Relaxed structures from a DFT study of interstitial Ti in Te (P3121)

They can include metastable forms and reference structures, such as a clean host or a free molecule. Learned potentials proposed many of the starting structures, and made any amorphous part.

A periodic cell (Te54Ti, charge +4), relaxed in r2SCAN+rVV10:
55
Lattice="-13.4167 0 0 -6.7084 -11.6192 0 -6.7084 3.8731 11.8911" pbc="T T T"
Te -5.236 -8.583 0.02
Te -11.791 -4.906 0.006
Te -9.488 -1.15 0.026
Te -5.042 -1.069 0.03
Ti -16.359 -10.028 0.51
Te -12.25 -7.717 2.031
Te -7.872 -7.708 2.014
Te -9.997 -3.896 2.01
Te -5.445 -3.917 1.962
Te -14.381 -3.806 2.003
Te -12.17 0.016 1.953
Te -7.636 0.017 2.043
Te -3.243 0.02 1.994
Te -16.752 -7.675 2.063
Te -14.05 -6.71 3.93
Te -7.204 -2.901 3.923
Te -16.201 -2.784 3.927
Te -13.967 1.109 3.934
Te -9.624 -6.726 3.959
Te -11.718 -2.868 3.994
Te -9.488 0.94 4.017
Te -5.013 1.041 3.962
Te -18.666 -6.561 4.109
Te -22.878 -8.897 5.919
Te -14.026 -8.836 5.938
Te -20.634 -4.984 5.92
Te -14.009 -1.051 5.896
Te -18.53 -8.771 6.032
Te -11.855 -4.998 5.969
Te -16.237 -4.883 5.962
Te -9.501 -1.186 5.98
Te -18.445 -1.067 5.977
Te -20.875 -7.878 7.7
Te -12.266 -7.74 7.908
Te -18.836 -3.842 7.948
Te -14.478 -3.813 7.922
Te -16.64 0.013 7.938
Te -12.166 -0.04 7.88
Te -7.66 -0.028 7.939
Te -16.612 -7.724 7.973
Te -10.009 -3.973 7.971
Te -22.96 -6.716 9.742
Te -20.716 -2.714 9.759
Te -11.736 -2.677 9.842
Te -13.896 1.014 9.844
Te -18.404 -6.737 9.886
Te -13.998 -6.662 9.886
Te -16.259 -2.796 9.876
Te -18.426 1.078 9.889
Te -9.435 1.057 9.9
Te -20.619 -4.907 11.788
Te -16.284 -4.936 11.889
Te -13.963 -1.089 11.85
Te -22.851 -1.002 11.889
Te -7.288 2.828 11.858

A periodic cell (Te117Ti), relaxed in r2SCAN+rVV10:
118
Lattice="11.1806 11.6192 5.9455 -11.1806 11.6192 -5.9455 -6.7084 11.6192 11.8911" pbc="T T T"
Te -10.007 11.604 -3.953
Te -5.06 8.765 -1.964
Te -7.317 12.664 -2.001
Te -9.534 16.521 -1.979
Te -4.955 16.485 -1.992
Te -5.109 6.633 -0.003
Te -7.316 10.582 -0.017
Te -9.523 14.424 0.013
Te -5.016 14.416 -0.012
Te -7.277 18.297 0.002
Te -2.783 18.33 -0.029
Te -0.598 22.197 -0.006
Te -0.597 6.576 0.053
Te -11.751 18.191 0.099
Te -2.887 10.244 0.168
Te -0.754 14.098 0.372
Te -1.04 3.796 2.011
Te 3.445 3.867 1.981
Te -3.313 7.566 2.026
Te 1.165 7.641 2.034
Te 3.368 11.549 2.018
Te -5.505 11.558 1.97
Te -12.227 15.387 2.024
Te -3.294 15.448 2.018
Te -7.752 15.504 1.971
Te 1.195 15.515 1.998
Te -14.475 19.31 2.008
Te -9.963 19.323 2.008
Te -5.496 19.35 1.98
Te -1.044 19.371 1.983
Te 3.402 19.366 1.99
Te -3.278 23.214 1.973
Te -1.121 11.201 2.127
Te -7.274 12.699 3.918
Te 3.886 16.555 3.942
Te -5.079 24.275 3.929
Te -2.824 4.832 3.997
Te -0.659 8.659 4.024
Te -5.084 8.752 3.969
Te 3.889 8.765 3.969
Te -2.856 12.515 3.999
Te 1.603 12.643 3.972
Te 6.107 12.671 3.96
Te -9.517 16.543 3.956
Te -0.599 16.528 3.964
Te -5.077 16.567 3.966
Te -11.736 20.403 3.986
Te -7.28 20.405 3.956
Te -2.838 20.387 3.975
Te 1.621 20.422 3.954
Te -0.609 24.255 3.982
Te -7.394 26.118 5.75
Te 1.613 10.55 5.941
Te -7.32 10.619 5.913
Te 6.103 10.581 5.947
Te -0.605 14.437 5.938
Te -9.514 14.455 5.95
Te -5.067 14.452 5.929
Te 3.863 14.452 5.907
Te 1.62 18.337 5.942
Te -14.058 22.182 5.925
Te -9.584 22.227 5.882
Te -2.868 10.472 6.004
Te 8.36 14.409 5.957
Te -11.745 18.308 5.974
Te -7.296 18.34 5.971
Te -2.851 18.296 5.969
Te -5.109 22.22 5.951
Te -0.63 22.171 5.975
Te -2.803 25.954 5.978
Te -5.647 27.022 7.839
Te -5.517 11.629 7.91
Te -1.07 11.585 7.931
Te 3.397 11.605 7.891
Te -7.726 15.49 7.927
Te -3.282 15.475 7.925
Te 1.182 15.494 7.904
Te 5.666 15.469 7.873
Te -9.976 19.356 7.945
Te -1.087 19.359 7.947
Te 3.39 19.41 7.9
Te -12.286 23.227 7.892
Te -3.347 23.241 7.905
Te 1.173 23.248 7.92
Te -9.838 27.157 7.897
Te -5.516 19.353 7.968
Te -7.781 23.158 8.01
Ti -7.36 25.643 9.633
Te 1.577 12.667 9.84
Te 3.853 16.59 9.796
Te -7.268 28.319 9.793
Te -7.289 12.671 9.896
Te -2.846 12.658 9.9
Te -9.501 16.511 9.924
Te -5.052 16.508 9.915
Te -0.579 16.531 9.912
Te -2.863 20.416 9.93
Te 1.598 20.508 9.871
Te -0.605 24.297 9.917
Te -2.825 28.071 9.935
Te -5.077 32.036 9.905
Te -7.305 20.323 9.987
Te -9.61 24.112 9.983
Te -5.012 24.313 10.116
Te 1.66 18.437 11.848
Te -5.049 14.427 11.912
Te -0.544 14.465 11.887
Te -2.828 18.317 11.909
Te 6.106 18.336 11.895
Te -0.592 22.206 11.899
Te -5.095 29.931 11.896
Te -5.122 22.008 12.044
Te -2.791 26.04 11.967
Te 3.395 19.59 13.789
Te -1.036 19.36 13.874
Te 1.186 23.256 13.877
Te -0.986 27.116 13.899
Te 1.63 20.478 15.826

A periodic cell (Te54Ti), relaxed in r2SCAN+rVV10:
55
Lattice="-13.4167 0 0 -6.7084 -11.6192 0 -6.7084 3.8731 11.8911" pbc="T T T"
Te -13.997 -8.828 0.003
Te -16.241 -4.967 0.003
Te -5.16 -1.125 0.035
Te -18.464 -8.893 0.053
Te -7.473 -4.963 0.09
Te -11.787 -4.945 0.089
Te -3.329 0.11 1.939
Te -16.721 -7.705 2.011
Te -12.182 -7.663 1.984
Te -7.729 -7.637 1.982
Te -14.542 -3.855 1.987
Te -9.907 -3.81 1.995
Te -5.427 -3.741 1.977
Te -12.16 -0.105 1.958
Te -7.716 0.107 1.984
Te -18.561 -6.57 3.823
Te -16.514 -2.872 3.788
Te -13.979 -6.64 3.943
Te -9.502 -6.61 3.91
Te -7.262 -2.738 3.869
Te -9.511 1.126 3.935
Te -5.043 1.143 3.911
Te -11.853 -2.76 3.972
Te -13.853 0.874 3.984
Te -16.627 -5.211 5.737
Te -9.518 -8.749 5.918
Te -7.314 -4.89 5.907
Te -5.077 -0.978 5.937
Ti -11.983 -0.271 5.94
Te -18.663 -9.141 6.015
Te -13.962 -8.734 5.976
Te -11.764 -4.902 6
Te -14.312 -1.592 5.969
Te -9.379 -1.034 6.036
Te -16.803 -7.807 7.89
Te -21.159 -7.699 7.912
Te -12.158 -7.651 7.938
Te -14.619 -3.994 7.889
Te -18.907 -3.853 7.896
Te -16.668 0.055 7.94
Te -9.936 -3.855 7.957
Te -7.537 0.194 8.121
Te -12.06 -0.092 8.527
Te -22.897 -6.606 9.847
Te -18.503 -6.733 9.856
Te -13.956 -6.631 9.851
Te -16.314 -2.877 9.859
Te -11.73 -2.881 9.945
Te -20.635 -2.824 9.876
Te -18.391 1.122 9.907
Te -9.305 1.192 9.972
Te -14.216 1.142 10.099
Te -16.343 -4.955 11.851
Te -20.713 2.794 11.873
Te -16.214 2.79 11.852

A periodic cell (Te54Ti), relaxed in r2SCAN+rVV10:
55
Lattice="-13.4167 0 0 -6.7084 -11.6192 0 -6.7084 3.8731 11.8911" pbc="T T T"
Te -18.525 -8.881 0
Te -9.546 -8.793 0.007
Te -13.999 -1.114 0.048
Te -9.458 -1.109 0.001
Te -5.085 -1.082 0.03
Te -16.629 -7.521 1.863
Te -5.418 -3.874 1.935
Te -12.265 -7.695 1.98
Te -7.738 -7.706 1.963
Te -10.015 -3.893 1.985
Te -14.35 -3.834 1.954
Te -12.173 -0.001 2
Te -7.69 -0.024 2.039
Te -3.239 0.022 1.976
Te -18.409 -6.542 3.782
Te -12.013 -2.994 3.823
Te -14.078 -6.663 3.88
Te -9.496 -6.73 3.944
Te -16.234 -2.807 3.858
Te -7.247 -2.847 3.918
Te -4.989 1.016 3.946
Te -9.516 1.244 3.869
Te -13.914 1.038 3.956
Te -9.764 -1.691 5.784
Te -14.105 -1.141 5.847
Te -14.205 -9.011 5.879
Te -12.024 -5.246 5.916
Te -20.691 -4.966 5.938
Te -16.276 -4.902 5.886
Te -18.483 -1.096 5.931
Te -22.938 -8.853 5.957
Te -18.432 -8.718 6.015
Ti -9.938 0.659 6.688
Te -12.348 -7.753 7.907
Te -21.156 -7.75 7.946
Te -10.139 -4.114 7.907
Te -14.482 -3.868 7.896
Te -18.929 -3.819 7.921
Te -12.251 -0.249 7.913
Te -16.618 0.028 7.943
Te -16.662 -7.592 7.996
Te -7.602 0.14 7.968
Te -20.724 -2.788 9.846
Te -9.512 1.09 9.815
Te -22.926 -6.677 9.854
Te -14.002 -6.697 9.901
Te -18.476 -6.638 9.907
Te -11.819 -2.978 9.868
Te -16.228 -2.799 9.853
Te -18.273 1.146 9.902
Te -13.983 1.128 9.919
Te -9.611 -1.147 11.843
Te -20.721 -4.918 11.874
Te -18.463 -1.048 11.875
Te -14.046 -1.048 11.863

A periodic cell (Te117Ti, charge -2), relaxed in r2SCAN+rVV10:
118
Lattice="11.1806 11.6192 5.9455 -11.1806 11.6192 -5.9455 -6.7084 11.6192 11.8911" pbc="T T T"
Te -9.907 11.605 -3.945
Te -7.448 12.547 -2.084
Te -5.28 16.276 -2.104
Te -5.035 8.756 -1.991
Te -9.514 16.504 -2.008
Te -5.292 14.197 -0.193
Te -0.629 14.854 -0.181
Te -2.987 17.975 -0.167
Te -0.609 6.767 0.019
Te -7.311 10.5 -0.007
Te -2.864 10.641 0.011
Te -9.537 14.45 -0.004
Te -11.75 18.35 0.003
Te -7.289 18.279 -0.006
Te -0.633 22.163 -0.033
Te -4.986 6.709 0.054
Ti -0.944 16.966 1.579
Te -7.674 15.464 1.933
Te -5.41 19.28 1.931
Te 3.458 3.811 1.951
Te -0.991 3.863 1.967
Te -3.197 7.798 2.029
Te 1.209 7.78 1.993
Te -5.483 11.67 1.973
Te -1.061 11.717 1.966
Te 3.391 11.663 2.028
Te -12.255 15.514 2.006
Te -14.533 19.331 2
Te -9.951 19.342 1.989
Te -3.23 23.208 1.97
Te -3.172 15.451 2.05
Te 3.502 19.367 2.051
Te -0.835 19.618 2.205
Te 1.232 15.638 2.439
Te -7.276 12.708 3.932
Te -9.467 16.518 3.939
Te -11.776 20.372 3.941
Te -7.214 20.376 3.92
Te -5.021 24.266 3.946
Te -2.77 4.921 3.958
Te -0.547 8.833 3.985
Te 3.903 8.755 3.976
Te -4.977 8.863 3.99
Te 6.127 12.637 3.98
Te -2.81 12.735 3.96
Te 1.606 12.657 4.036
Te -4.993 16.567 3.998
Te -2.865 20.416 4.045
Te -0.554 24.258 3.954
Te 4.146 16.614 4.072
Te 1.88 20.48 4.067
Te -0.469 16.817 4.333
Te -7.331 10.625 5.895
Te -2.857 10.56 5.922
Te -11.782 18.297 5.943
Te -7.286 18.338 5.935
Te -14.125 22.085 5.87
Te -9.566 22.167 5.945
Te -7.36 26.039 5.869
Te -2.802 26.075 5.939
Te 1.64 10.541 5.985
Te 6.131 10.541 5.96
Te 8.368 14.443 5.951
Te -9.51 14.458 5.951
Te -5.077 14.489 5.955
Te 3.96 14.493 5.979
Te -2.915 18.363 6.038
Te -5.103 22.212 5.956
Te -0.609 22.217 5.97
Te -0.71 14.348 6.06
Te 1.814 18.419 6.085
Te -10.092 27.03 7.838
Te -5.601 27.132 7.809
Te -5.53 11.58 7.912
Te -1.091 11.575 7.909
Te 3.435 11.619 7.934
Te -7.713 15.503 7.926
Te -9.97 19.338 7.907
Te -5.558 19.416 7.949
Te -12.323 23.151 7.865
Te -7.858 23.268 7.946
Te -3.333 23.274 7.947
Te -3.31 15.497 7.969
Te 1.107 15.451 7.95
Te 5.748 15.503 7.962
Te -1.076 19.414 7.988
Te 3.574 19.487 8.031
Te 1.169 23.287 7.956
Te -7.52 28.293 9.589
Te -7.347 12.585 9.872
Te -2.942 12.578 9.869
Te 1.604 12.616 9.9
Te -9.495 16.524 9.915
Te -0.664 16.475 9.926
Te 3.892 16.535 9.873
Te -5.119 16.551 9.926
Te -7.361 20.477 9.927
Te 1.619 20.478 9.887
Te -9.751 24.286 9.891
Te -0.626 24.323 9.931
Te -5.102 24.36 9.907
Te -2.9 28.151 9.935
Te -5.198 31.95 9.906
Te -2.87 20.441 9.955
Te -0.73 14.322 11.822
Te 1.577 18.366 11.816
Te -5.148 14.441 11.853
Te 6.099 18.336 11.87
Te -2.834 18.356 11.919
Te -0.62 22.233 11.907
Te -5.096 22.29 11.908
Te -2.87 26.124 11.964
Te -5.185 29.897 11.953
Te 3.341 19.459 13.778
Te -1.005 19.368 13.893
Te 1.2 23.251 13.88
Te -0.966 27.111 13.885
Te 1.609 20.295 15.866

A periodic cell (Te54Ti, charge -2), relaxed in r2SCAN+rVV10:
55
Lattice="-13.4167 0 0 -6.7084 -11.6192 0 -6.7084 3.8731 11.8911" pbc="T T T"
Te -13.993 -8.817 0.04
Te -7.396 -4.894 0.021
Te -5.101 -1.061 0.006
Te -9.573 -1.039 0.05
Ti -12.439 -2.54 1.448
Te -16.807 -7.802 1.946
Te -7.794 -7.729 1.992
Te -12.199 -7.642 1.988
Te -5.521 -3.883 2.017
Te -3.192 -0.046 1.986
Te -14.553 -4.126 2.126
Te -7.57 0.1 2.099
Te -11.982 0.171 2.172
Te -10.008 -3.648 2.357
Te -18.534 -6.805 3.941
Te -13.967 -6.638 3.949
Te -14.066 1.004 3.949
Te -4.986 1.032 3.915
Te -9.54 -6.716 3.969
Te -16.351 -2.906 4.032
Te -7.174 -2.818 4.046
Te -9.241 1.231 4.034
Te -11.79 -2.56 4.223
Te -14.047 -8.951 5.939
Te -18.547 -8.883 5.95
Te -9.618 -8.944 5.896
Te -18.506 -1.201 5.925
Te -20.78 -5.034 6.006
Te -16.348 -4.989 5.954
Te -14.142 -1.094 5.986
Te -11.954 -5.112 6.07
Te -9.59 -1.106 6.065
Te -16.627 0.03 7.83
Te -12.232 -7.61 7.918
Te -21.169 -7.721 7.963
Te -16.652 -7.69 7.957
Te -18.914 -3.854 7.979
Te -10.119 -3.871 7.952
Te -14.379 -3.737 7.981
Te -7.81 -0.05 8
Te -12.111 0.084 8.036
Te -18.5 1.26 9.601
Te -16.219 -2.716 9.843
Te -22.902 -6.7 9.935
Te -18.421 -6.668 9.875
Te -14.01 -6.696 9.881
Te -20.795 -2.891 9.868
Te -11.977 -2.886 9.871
Te -9.78 0.801 9.877
Te -14.008 1.092 9.898
Te -18.501 -0.704 11.69
Te -9.959 -1.577 11.798
Te -7.635 2.355 11.817
Te -12.087 -5.347 11.882
Te -16.29 -4.905 11.882

A periodic cell (Te117Ti, charge -2), relaxed in r2SCAN+rVV10:
118
Lattice="11.1806 11.6192 5.9455 -11.1806 11.6192 -5.9455 -6.7084 11.6192 11.8911" pbc="T T T"
Te -10.027 11.654 -3.938
Te -5.137 8.722 -1.961
Te -9.569 16.596 -1.978
Te -5.097 16.561 -1.958
Te -7.345 12.68 -1.927
Te -5.21 6.569 -0.071
Te -0.649 6.667 -0.072
Te -2.889 10.613 -0.055
Te -7.304 10.596 0.034
Te -9.566 14.528 0.02
Te -5.088 14.482 0.02
Te -0.626 14.488 -0.037
Te -2.805 18.329 0.012
Te -0.58 22.205 -0.007
Te -7.337 18.369 0.078
Te -3.386 7.642 1.888
Te 1.103 7.763 1.877
Te -1.126 11.699 1.908
Te -1.147 3.896 2.01
Te 3.38 3.89 2.007
Te -5.479 11.611 2.003
Te 3.345 11.579 2.011
Te 1.169 15.443 1.978
Te -7.78 15.516 2.03
Te -3.269 15.491 1.997
Te -12.251 15.58 1.981
Te -5.441 19.35 2.004
Te -1.006 19.363 1.99
Te 3.389 19.355 2.038
Te -3.252 23.209 1.975
Te -14.352 19.3 2.075
Te -9.951 19.496 2.442
Te -0.822 8.91 3.654
Te -5.296 8.513 3.835
Te -0.651 16.444 3.943
Te 3.755 16.437 3.941
Te -3.055 4.905 3.952
Te 3.812 8.781 4.002
Te -2.869 12.523 3.989
Te -7.279 12.623 3.974
Te 1.495 12.568 3.974
Te 6.124 12.61 3.955
Te -9.565 16.518 4.036
Te -5.057 16.498 3.989
Te -2.793 20.388 3.977
Te 1.575 20.402 3.992
Te -5.022 24.254 3.964
Te -0.652 24.341 3.981
Te -7.038 20.484 4.076
Te -9.281 24.338 4.076
Te -11.642 20.662 4.353
Te -0.646 7.075 5.761
Te -2.996 10.204 5.795
Te -7.295 10.535 5.94
Te 3.761 14.323 5.878
Te -0.644 14.394 5.926
Te 8.329 14.417 5.949
Te 1.547 18.289 5.917
Te -7.302 25.976 5.941
Te 1.518 10.522 6.02
Te 6.118 10.546 5.957
Te -9.533 14.416 5.993
Te -5.05 14.408 5.97
Te -2.815 18.31 5.96
Te -7.227 18.361 5.985
Te -14.092 22.223 6.049
Te -4.988 22.205 6.005
Te -0.613 22.253 5.967
Te -2.872 26.119 5.964
Te -11.883 18.218 6.071
Te -9.351 22.29 6.096
Ti -0.957 9.18 7.524
Te -5.413 11.528 7.883
Te 5.571 15.383 7.87
Te -7.733 15.485 7.942
Te -3.229 15.453 7.927
Te 1.26 15.46 7.942
Te -0.985 19.341 7.921
Te 3.463 19.28 7.903
Te 1.209 23.262 7.942
Te -5.49 27.154 7.933
Te 3.521 11.605 8.01
Te -10.06 19.32 7.962
Te -5.432 19.372 7.964
Te -12.257 23.276 8
Te -3.194 23.282 7.985
Te -10.01 27.139 7.957
Te -7.593 23.349 8.051
Te -0.811 11.832 8.175
Te 3.729 16.383 9.809
Te -7.22 12.626 9.871
Te -9.567 16.482 9.908
Te -5.023 16.508 9.905
Te -0.561 16.495 9.901
Te -7.284 20.401 9.881
Te -2.773 20.405 9.911
Te 1.672 20.356 9.888
Te -9.554 24.337 9.908
Te -4.972 24.348 9.945
Te -0.547 24.318 9.936
Te -7.288 28.19 9.886
Te -2.809 28.207 9.93
Te -2.851 12.645 9.991
Te -5.004 32.048 9.954
Te 5.894 18.062 11.704
Te -5.1 14.458 11.911
Te -0.604 14.452 11.916
Te -2.802 18.329 11.896
Te 1.639 18.307 11.89
Te -5.084 22.208 11.876
Te -0.571 22.217 11.897
Te -2.848 26.045 11.89
Te -5.087 29.97 11.916
Te 3.506 19.317 13.825
Te -1.072 19.389 13.906
Te 1.236 23.209 13.885
Te -1.088 27.073 13.879
Te 1.713 20.38 15.831

A periodic cell (Te54Ti, charge -2), relaxed in r2SCAN+rVV10:
55
Lattice="-13.4167 0 0 -6.7084 -11.6192 0 -6.7084 3.8731 11.8911" pbc="T T T"
Te -7.321 -5.03 0.038
Te -5.322 -8.724 0.062
Te -11.797 -5.141 0.055
Te -9.637 -1.37 0.117
Te -14.4 -9.059 0.306
Te -3.315 0.035 1.907
Te -11.976 -7.714 2.002
Te -7.533 -7.735 1.998
Te -5.484 -3.899 2.021
Te -14.377 -3.825 1.97
Te -7.802 -0.249 1.981
Te -12.28 0.038 1.984
Te -16.547 -7.692 2.053
Te -9.931 -4.001 2.057
Te -13.916 -6.714 3.869
Te -9.462 -6.708 3.938
Te -16.169 -2.812 3.908
Te -7.303 -2.779 3.887
Te -14.047 1.124 3.921
Te -5.061 1.186 3.909
Te -18.391 -6.623 3.972
Te -11.723 -2.938 4.005
Te -9.567 1.094 3.961
Te -13.883 -8.897 5.908
Te -18.198 -8.847 5.873
Te -11.864 -5.109 5.941
Te -7.462 -5.067 5.86
Te -16.249 -5.025 5.913
Te -14.017 -1.076 5.927
Te -9.482 -1.009 5.922
Te -5.028 -0.988 5.88
Te -22.867 -8.723 6.038
Te -16.352 -7.747 7.752
Te -7.6 0.228 7.84
Te -20.824 -7.702 7.909
Te -19.048 -3.966 7.883
Te -14.439 -3.906 7.936
Te -16.667 0.005 7.919
Te -12.215 -0.018 7.917
Te -12.055 -7.696 7.954
Te -9.912 -3.891 7.991
Ti -21.179 -5.372 9.614
Te -20.722 -2.65 9.739
Te -14.102 -6.689 9.822
Te -9.46 1.208 9.771
Te -18.683 -6.665 9.933
Te -16.251 -2.897 9.886
Te -11.759 -2.825 9.949
Te -18.447 0.978 9.891
Te -13.979 1.004 9.88
Te -23.401 -6.771 10.161
Te -16.403 -5.02 11.837
Te -22.869 -0.969 11.838
Te -7.309 2.811 11.847
Te -11.82 2.752 11.876

A periodic cell (Te54Ti, charge -4), relaxed in r2SCAN+rVV10:
55
Lattice="-13.4167 0 0 -6.7084 -11.6192 0 -6.7084 3.8731 11.8911" pbc="T T T"
Te -18.518 -8.983 0.027
Te -11.892 -5.153 0.009
Te -16.343 -5.133 0.049
Te -13.965 -1.218 0.057
Te -5.258 -0.907 0.099
Te -7.652 -0.135 1.84
Te -12.325 -7.68 1.926
Te -14.476 -3.899 1.943
Te -16.644 -7.841 2.04
Te -7.618 -7.623 2.017
Te -9.998 -3.929 1.972
Te -5.314 -3.821 2.034
Te -12.071 -0.096 2.018
Te -3.036 0.136 2.006
Te -7.224 -2.683 3.829
Te -14.068 0.802 3.849
Te -9.483 1.088 3.829
Te -14.008 -6.687 3.927
Te -9.458 -6.547 3.888
Te -16.37 -2.92 3.866
Te -11.847 -2.89 3.903
Te -4.911 1.122 3.857
Te -18.408 -6.936 4.082
Te -14.205 -1.504 5.789
Te -18.315 -1.108 5.809
Te -22.897 -8.724 5.918
Te -7.308 -4.844 5.907
Te -9.622 -0.965 5.895
Te -18.624 -9.285 6.017
Te -14.145 -9.064 6.032
Te -11.86 -5.073 5.956
Te -16.383 -5.328 6.052
Ti -9.616 1.58 7.602
Te -16.552 0.006 7.831
Te -21.114 -7.641 7.933
Te -14.436 -3.823 7.871
Te -18.98 -3.747 7.913
Te -9.964 -3.691 7.913
Te -7.469 0.009 7.889
Te -12.05 -7.588 8.009
Te -12.071 0.029 8.031
Te -16.552 -7.392 8.285
Te -16.238 -2.838 9.834
Te -20.8 -2.493 9.769
Te -18.33 1.049 9.832
Te -22.916 -6.548 9.857
Te -13.732 -6.546 9.935
Te -11.697 -2.687 9.888
Te -13.981 1.06 9.927
Te -18.788 -6.432 10.115
Te -9.579 1.523 10.238
Te -20.999 -5.116 11.765
Te -16.186 -4.879 11.889
Te -13.996 -1.049 11.867
Te -16.353 2.571 11.851

A periodic cell (Te117Ti, charge -4), relaxed in r2SCAN+rVV10:
118
Lattice="11.1806 11.6192 5.9455 -11.1806 11.6192 -5.9455 -6.7084 11.6192 11.8911" pbc="T T T"
Te -9.844 11.525 -4.06
Te -5.004 8.866 -1.961
Te -7.178 12.653 -1.982
Te -9.527 16.502 -2.021
Te -5.314 16.677 -1.85
Te -2.854 10.601 -0.09
Te -5.053 6.636 0.015
Te -0.627 6.683 0.009
Te -7.261 10.598 -0.008
Te -9.537 14.467 -0.031
Te -11.81 18.328 -0.009
Te -2.837 18.308 -0.014
Te -7.445 18.422 0.02
Te -0.567 22.135 -0.019
Te -0.455 14.475 0.087
Te -5.331 14.622 0.088
Te -3.256 7.669 1.941
Te -1.088 11.608 1.917
Te 3.418 11.599 1.93
Te -14.574 19.255 1.907
Te -0.991 19.28 1.947
Te -3.209 23.185 1.942
Te -1.007 3.776 1.973
Te 3.506 3.817 1.957
Te 1.161 7.715 1.955
Te -5.462 11.581 1.971
Te -12.168 15.485 1.967
Te -3.395 15.545 2.015
Te -7.786 15.557 1.974
Te -10.099 19.403 2.005
Te -5.572 19.363 1.974
Te 3.507 19.409 1.982
Te 1.364 15.537 2.077
Te -2.805 4.838 3.939
Te -5.119 8.626 3.919
Te -0.616 8.753 3.93
Te 3.855 8.823 3.941
Te -7.268 12.623 3.945
Te -2.867 12.592 3.93
Te 6.165 12.61 3.938
Te 1.653 12.652 3.912
Te -2.779 20.376 3.94
Te 1.652 20.382 3.93
Te -5.013 24.171 3.932
Te -0.487 24.224 3.905
Te -5.135 16.543 4.027
Te -0.578 16.495 3.951
Te -9.607 16.572 3.996
Te 4.001 16.573 4.003
Te -11.986 20.425 4.002
Te -7.326 20.418 3.954
Te -14.202 21.987 5.8
Te -2.953 10.476 5.853
Te 1.578 10.564 5.882
Te 6.159 10.55 5.913
Te -0.612 14.428 5.92
Te -9.521 14.486 5.942
Te 3.877 14.452 5.936
Te 1.639 18.308 5.901
Te -4.834 22.081 5.857
Te -9.596 22.217 5.876
Te -0.504 22.204 5.93
Te -2.788 26.039 5.93
Te 8.363 14.408 5.968
Te -5.053 14.465 5.987
Te -2.794 18.325 5.953
Te -11.829 18.364 5.974
Te -7.337 18.376 5.965
Te -7.427 25.832 6.084
Ti -9.706 24.936 7.649
Te 3.357 11.593 7.848
Te -7.661 23.098 7.792
Te -5.507 11.545 7.914
Te -1.193 11.509 7.87
Te 1.161 15.445 7.941
Te -0.972 19.313 7.929
Te 3.417 19.307 7.903
Te -3.18 23.189 7.883
Te 1.258 23.257 7.92
Te 5.567 15.438 7.999
Te -7.757 15.507 7.952
Te -3.264 15.499 7.964
Te -9.997 19.401 7.964
Te -5.593 19.404 7.979
Te -5.389 27.056 8.031
Te -11.901 23.266 8.061
Te -9.816 27.546 8.302
Te -3.077 12.407 9.817
Te 1.506 12.63 9.797
Te -5.195 31.828 9.816
Te -7.303 12.586 9.901
Te -5.088 16.528 9.937
Te -2.797 20.337 9.889
Te 1.612 20.28 9.855
Te -7.434 20.589 9.882
Te -5.028 24.225 9.859
Te -0.552 24.259 9.893
Te -2.748 28.152 9.919
Te -0.568 16.302 10.022
Te 3.732 16.416 9.967
Te -9.537 16.543 9.954
Te -6.975 28.17 10.009
Te -9.458 24.912 10.247
Te 5.995 18.142 11.798
Te -5.1 22.167 11.836
Te 3.809 22.158 11.827
Te -0.677 14.031 11.875
Te -5.039 14.42 11.88
Te 1.574 18.201 11.911
Te -2.825 18.301 11.885
Te -0.587 22.181 11.861
Te -2.763 26.097 11.91
Te -5.001 29.813 11.884
Te 3.49 19.327 13.848
Te 1.234 23.197 13.824
Te -1.038 19.365 13.864
Te -0.955 27.125 13.915
Te 1.689 20.345 15.826
